Monoclinic MgBe2ZnSe2S2 from first principles

This crystal was modelled from MgCd2ZnSe4 (P-42m; itself made from Cd3ZnSe4 by substitution) by replacing Cd by Be, then replacing 50% of the Se by S in an ordered pattern.

The geometry is from r2SCAN (our DFT code, 500 eV cutoff) under symmetry constraints. Single-point runs followed with the hybrid HSE06 (VASP). Values from PBEsol (our DFT code) follow a separate relaxation.

Computing times, on virtual CPUs of a shared AMD EPYC server
Method | k-points | One run
r2SCAN (our DFT code) | 4×4×4 | 38 s on 1 CPU
PBEsol (our DFT code) | 4×4×4 | 22 s on 1 CPU
r2SCAN+D3(BJ)-ATM (our DFT code) | 4×4×4 | 24 s on 1 CPU
mBEEF (VASP) | 4×4×4 | not given
HSE06 (VASP) | 3×3×2 | not given
DD-RSH-CAM (our DFT code) | 3×3×2 | 44 s on 1 CPU
One run is the wall time to compute the 8-atom cell from scratch, at fixed geometry with those k-points, plus any analysis of its bands, orbitals and charges, which differs between methods. One run of DD-RSH-CAM (our DFT code) leaves out the run for its permittivity.

The formation energy's elemental references include the S8 molecule.

The crystal is monoclinic (P2). Its primitive cell in fractional coordinates:
a, b, c = 5.283, 5.291, 5.459 Å; α, β, γ = 89.58°, 90°, 90°
Mg 0.5197 0.5 0
Zn 0.99 0 0
S 0.7532 0.7571 0.2849
S 0.7532 0.2429 0.7151
Se 0.2437 0.7521 0.7211
Se 0.2437 0.2479 0.2789
Be 0.9843 0.5 0.5
Be 0.5121 0 0.5

At 0 K, r2SCAN finds no imaginary vibration at the zone centre. Its r2SCAN energy of mixing from MgBe2ZnSe4 and MgBe2ZnS4 in the P-42m structure is +11 meV/atom.

Property | r2SCAN | HSE06 | PBEsol
Band gap (eV) | 3.14 | 3.63 | 2.52
Formation energy (eV/atom) | −1.095 | n/a | −0.927
Volume per atom (Å³) | 19.08 | n/a | 18.76
Mean static permittivity | 8.1 | n/a | 8.5
Bulk modulus (GPa) | n/a | n/a | 72
Harmonic-mean electron mass (m_e) | 0.386 | n/a | 0.373

In r2SCAN the gap is direct; the valence edge is mainly Se p and S p. PBEsol+U in the program VASP disagrees on the harmonic-mean electron mass, giving 0.493 m_e. Local-orbital PBEsol in the program GPAW disagrees on the harmonic-mean electron mass, giving 0.273 m_e.